Monoclinic SrCa2Te3 from first principles

This crystal was modelled from SrCa2Te3 (Immm) by rearranging the Ca and Sr atoms into a pattern of space group C2/c.

VASP relaxed the cell in HSE06, with PBE PAW potentials (Ca_sv, Sr_sv, Te_GW), a 450 eV cutoff, Gaussian smearing of 0.02 eV, 25% exact exchange screened at 0.2 1/Å, and energies, forces and stresses corrected to twice the k-points along each axis by r2SCAN's change. A copy was also relaxed with r2SCAN (VASP) and the machine-learned potential MACE-MPA-0.

Computing times, on virtual CPUs of a shared Intel Xeon server
Method | k-points | One run
HSE06 (VASP) | 2×2×2 | 6.6 min on 8 CPUs
r2SCAN (VASP) | 4×4×4 | 4.5 min on 4 CPUs
B1WC (VASP) | 2×2×2 | 2.2 min on 12 CPUs
MACE-MPA-0 | n/a | under 1 s on 1 CPU
One run is the wall time to compute the 12-atom cell from scratch, at fixed geometry with those k-points, plus any analysis of its bands, orbitals and charges, which differs between methods. Semilocal runs correct the energies, forces and stresses of HSE06 (VASP) for a coarse k-mesh, and a single run's time leaves them out.

Spin-orbit coupling is left out of the properties listed below, though the crystal holds Te. The HSE06 k-mesh is coarse, which can put its gap about 0.05 eV off.

Property | HSE06 | r2SCAN | MACE-MPA-0
Band gap (eV) | 2.38 | 2.02 | n/a
Formation energy (eV/atom) | −1.866 | −1.952 | −1.702
Volume per atom (Å³) | 34.19 | 34.33 | 34.53
Bulk modulus (GPa) | n/a | n/a | 34
Harmonic-mean hole mass (m_e) | n/a | 0.36 | n/a

In HSE06 the gap is indirect; the valence edge is mainly Te p; the conduction edge is mainly Ca d and Sr d. PBEsol in the program VASP disagrees on the band gap, giving 1.41 eV.

At 0 K, MACE-MPA-0 finds no imaginary vibration at the zone centre. In HSE06 another ordering, of space group C2/m, lies 2 meV/atom lower.

The crystal is monoclinic, C2/c (No. 15), with a = 7.948 Å, b = 13.779 Å, c = 7.945 Å, β = 109.4°. Its sites are Ca 4e (0, 0.2517, 1/4), 4e (0, 0.0841, 3/4); Sr 4e (0, 0.5815, 1/4); Te 8f (0.239, 0.0870, 0.500), 4c (1/4, 1/4, 0). Sr has 6 Te at 3.27 to 3.31 Å; Ca has 6 Te at 3.17 to 3.25 Å.